Relaxed structures: Pd4Ag3Cu

In Pd4Ag3Cu, one Pd atom in 16 was replaced by Ni or Cd. All runs used one cell of 32 atoms, in which the atoms and the lattice relaxed.

Pd4Ag3Cu (C2/m), relaxed in r2SCAN:
{"group": "C2/m", "cell": {"a": 5.565, "b": 5.564, "c": 8.397, "beta": 109.3}, "sites": [["Ag", "2b", 0, 0.5, 0], ["Ag", "4i", 0.2499, 0, 0.4999], ["Cu", "2a", 0, 0, 0], ["Pd", "8j", 0.1297, 0.25, 0.7594]]}

Pd4Ag3Cu (C2/m), relaxed in PBEsol:
{"group": "C2/m", "cell": {"a": 5.506, "b": 5.508, "c": 8.335, "beta": 109.24}, "sites": [["Ag", "2b", 0, 0.5, 0], ["Ag", "4i", 0.2499, 0, 0.4997], ["Cu", "2a", 0, 0, 0], ["Pd", "8j", 0.1294, 0.25, 0.7587]]}

Ni substituting for Pd in Pd4Ag3Cu (C2/m), 1 in 16, relaxed in r2SCAN:
32
Lattice="-7.8136 -0.0009 0.0026 0.0009 7.8542 -0.0023 1.9563 1.9661 -7.9307" pbc="T T T"
Cu -5.857 1.971 -7.913
Cu -1.952 1.98 -7.924
Ag -3.849 3.928 -7.92
Ag -0.052 3.926 -7.92
Cu -5.855 5.886 -7.913
Cu -1.952 5.878 -7.923
Ag -3.904 7.856 -7.917
Ag 0.004 7.86 -7.917
Pd -3.849 2.006 -6.02
Pd -0.054 2.008 -6.021
Pd -5.858 3.928 -6.042
Ni -1.95 3.929 -6.019
Pd -3.848 5.85 -6.023
Pd -0.053 5.851 -6.024
Pd -5.858 7.855 -6.017
Pd -1.949 7.856 -6.016
Ag -5.865 1.97 -3.983
Ag -1.946 1.982 -3.969
Ag -3.889 3.93 -3.982
Ag -0.013 3.928 -3.976
Ag -5.859 5.885 -3.983
Ag -1.95 5.874 -3.969
Ag -3.903 7.852 -3.977
Ag 0 7.856 -3.97
Pd -3.908 1.965 -1.941
Pd 0.002 1.965 -1.885
Pd -5.86 3.927 -1.909
Pd -1.951 3.927 -1.894
Pd -3.907 5.89 -1.909
Pd 0.003 5.89 -1.908
Pd -5.86 7.854 -1.91
Pd -1.951 7.854 -1.908

Ni substituting for Pd in Pd4Ag3Cu (C2/m), 1 in 16, relaxed in PBEsol:
32
Lattice="-7.7379 0.0011 0.0021 -0.0011 7.7774 -0.0021 1.9364 1.9461 -7.8661" pbc="T T T"
Cu -5.801 1.953 -7.851
Cu -1.934 1.959 -7.859
Ag -3.814 3.891 -7.852
Ag -0.052 3.888 -7.852
Cu -5.8 5.83 -7.851
Cu -1.935 5.823 -7.858
Ag -3.869 7.78 -7.856
Ag 0.002 7.783 -7.856
Pd -3.822 1.98 -5.965
Pd -0.045 1.981 -5.968
Pd -5.803 3.891 -5.987
Ni -1.933 3.891 -5.96
Pd -3.822 5.801 -5.969
Pd -0.045 5.8 -5.97
Pd -5.804 7.78 -5.963
Pd -1.933 7.779 -5.963
Ag -5.809 1.952 -3.949
Ag -1.928 1.962 -3.941
Ag -3.854 3.892 -3.95
Ag -0.014 3.889 -3.944
Ag -5.804 5.829 -3.949
Ag -1.933 5.818 -3.941
Ag -3.867 7.776 -3.942
Ag -0.002 7.779 -3.936
Pd -3.87 1.947 -1.928
Pd 0.001 1.946 -1.876
Pd -5.804 3.889 -1.899
Pd -1.933 3.889 -1.886
Pd -3.87 5.833 -1.901
Pd 0.001 5.833 -1.9
Pd -5.805 7.779 -1.899
Pd -1.935 7.779 -1.898

Cd substituting for Pd in Pd4Ag3Cu (C2/m), 1 in 16, relaxed in r2SCAN:
32
Lattice="-7.932 -0.0002 0.0022 0.0002 7.9527 -0.0022 1.9852 1.9904 -7.8518" pbc="T T T"
Ag 0.007 7.95 -7.85
Cu 1.985 5.972 -7.848
Ag -3.968 7.958 -7.846
Cu -5.945 9.938 -7.842
Pd -3.952 1.997 -5.964
Pd -0.011 1.998 -5.969
Pd -5.947 3.978 -5.955
Cd -1.981 3.978 -5.96
Pd -3.951 5.959 -5.967
Pd -0.011 5.959 -5.967
Pd -5.947 7.954 -5.965
Pd -1.981 7.954 -5.963
Ag -5.944 1.983 -3.931
Ag -1.986 1.967 -3.897
Ag -3.986 3.974 -3.893
Ag 0.022 3.979 -3.902
Ag -5.948 5.972 -3.936
Ag -1.981 5.988 -3.903
Ag -3.97 7.957 -3.926
Ag 0.007 7.952 -3.935
Pd -3.969 1.985 -1.864
Pd 0.005 1.985 -1.907
Pd -5.954 3.98 -1.876
Pd -1.977 3.981 -1.895
Pd -3.969 5.969 -1.898
Pd 0.004 5.969 -1.886
Pd -5.953 7.949 -1.892
Pd -1.977 7.949 -1.877
Ag -5.979 1.984 -0.014
Ag -1.952 1.993 -0.019
Cu -3.964 4.028 -0.045
Cu -3.968 7.901 -0.041

Cd substituting for Pd in Pd4Ag3Cu (C2/m), 1 in 16, relaxed in PBEsol:
32
Lattice="-7.8334 0.0029 0.0022 -0.0029 7.8551 -0.0023 1.9598 1.9653 -7.8214" pbc="T T T"
Cu 1.958 5.897 -7.822
Ag -3.922 7.862 -7.819
Cu -5.875 9.819 -7.817
Pd -3.913 1.967 -5.935
Pd -0.002 1.966 -5.94
Pd -5.875 3.931 -5.927
Cd -1.958 3.93 -5.929
Pd -3.914 5.895 -5.938
Pd -0.003 5.893 -5.938
Pd -5.876 7.859 -5.936
Pd -1.96 7.858 -5.935
Ag -1.961 1.945 -3.886
Ag -5.872 1.962 -3.912
Ag -3.936 3.927 -3.882
Ag 0.018 3.93 -3.89
Ag -5.877 5.9 -3.917
Ag -1.959 5.914 -3.892
Ag -3.924 7.86 -3.908
Ag 0.003 7.855 -3.916
Pd -3.92 1.963 -1.866
Pd 0.003 1.961 -1.901
Pd -5.88 3.933 -1.875
Pd -1.955 3.932 -1.893
Pd -3.921 5.897 -1.896
Pd 0.001 5.895 -1.886
Pd -5.881 7.855 -1.889
Pd -1.957 7.854 -1.877
Ag -5.901 1.963 -0.01
Ag -1.934 1.969 -0.015
Cu -3.917 3.975 -0.04
Ag -1.956 5.888 -0.002
Cu -3.921 7.81 -0.037
